Relaxed structures: MoNi14Ge

In MoNi14Ge, one Ni atom in 28 (site 4 of 5) was replaced by Cu or Pt. All runs used one cell of 32 atoms, in which the atoms and the lattice relaxed.

Cu substituting for Ni (site 4 of 5) in MoNi14Ge (P4/mmm), 1 in 28, spin-polarized, relaxed in PBEsol:
{"group": "Fmmm", "cell": {"a": 9.997, "b": 10.003, "c": 13.854}, "sites": [["Cu", "4b", 0, 0, 0.5], ["Ge", "8g", 0.2463, 0, 0], ["Mo", "8h", 0, 0.2464, 0], ["Ni", "4a", 0, 0, 0], ["Ni", "8c", 0, 0.25, 0.25], ["Ni", "8d", 0.25, 0, 0.25], ["Ni", "8e", 0.25, 0.25, 0], ["Ni", "8f", 0.25, 0.25, 0.25], ["Ni", "8i", 0, 0, 0.2507], ["Ni", "32p", 0.1252, 0.125, 0.127], ["Ni", "32p", 0.1255, 0.1249, 0.3741]]}

Cu substituting for Ni (site 4 of 5) in MoNi14Ge (P4/mmm), 1 in 28, spin-polarized, relaxed in r2SCAN (doubtful):
{"group": "Fmmm", "cell": {"a": 10.035, "b": 10.047, "c": 13.928}, "sites": [["Cu", "4b", 0, 0, 0.5], ["Ge", "8g", 0.2463, 0, 0], ["Mo", "8h", 0, 0.2464, 0], ["Ni", "4a", 0, 0, 0], ["Ni", "8c", 0, 0.25, 0.25], ["Ni", "8d", 0.25, 0, 0.25], ["Ni", "8e", 0.25, 0.25, 0], ["Ni", "8f", 0.25, 0.25, 0.25], ["Ni", "8i", 0, 0, 0.2508], ["Ni", "32p", 0.1247, 0.1242, 0.1275], ["Ni", "32p", 0.1256, 0.1238, 0.3735]]}

Pt substituting for Ni (site 4 of 5) in MoNi14Ge (P4/mmm), 1 in 28, spin-polarized, relaxed in PBEsol:
{"group": "Fmmm", "cell": {"a": 10.024, "b": 10.07, "c": 13.925}, "sites": [["Ge", "8g", 0.2429, 0, 0], ["Mo", "8h", 0, 0.2437, 0], ["Ni", "4a", 0, 0, 0], ["Ni", "8c", 0, 0.25, 0.25], ["Ni", "8d", 0.25, 0, 0.25], ["Ni", "8e", 0.25, 0.25, 0], ["Ni", "8f", 0.25, 0.25, 0.25], ["Ni", "8i", 0, 0, 0.2506], ["Ni", "32p", 0.1249, 0.1242, 0.1272], ["Ni", "32p", 0.1272, 0.1283, 0.3713], ["Pt", "4b", 0, 0, 0.5]]}

Pt substituting for Ni (site 4 of 5) in MoNi14Ge (P4/mmm), 1 in 28, spin-polarized, relaxed in r2SCAN (doubtful):
{"group": "Fmmm", "cell": {"a": 10.071, "b": 10.105, "c": 14.004}, "sites": [["Ge", "8g", 0.243, 0, 0], ["Mo", "8h", 0, 0.2435, 0], ["Ni", "4a", 0, 0, 0], ["Ni", "8c", 0, 0.25, 0.25], ["Ni", "8d", 0.25, 0, 0.25], ["Ni", "8e", 0.25, 0.25, 0], ["Ni", "8f", 0.25, 0.25, 0.25], ["Ni", "8i", 0, 0, 0.2505], ["Ni", "32p", 0.1258, 0.1245, 0.1277], ["Ni", "32p", 0.1281, 0.1285, 0.3709], ["Pt", "4b", 0, 0, 0.5]]}
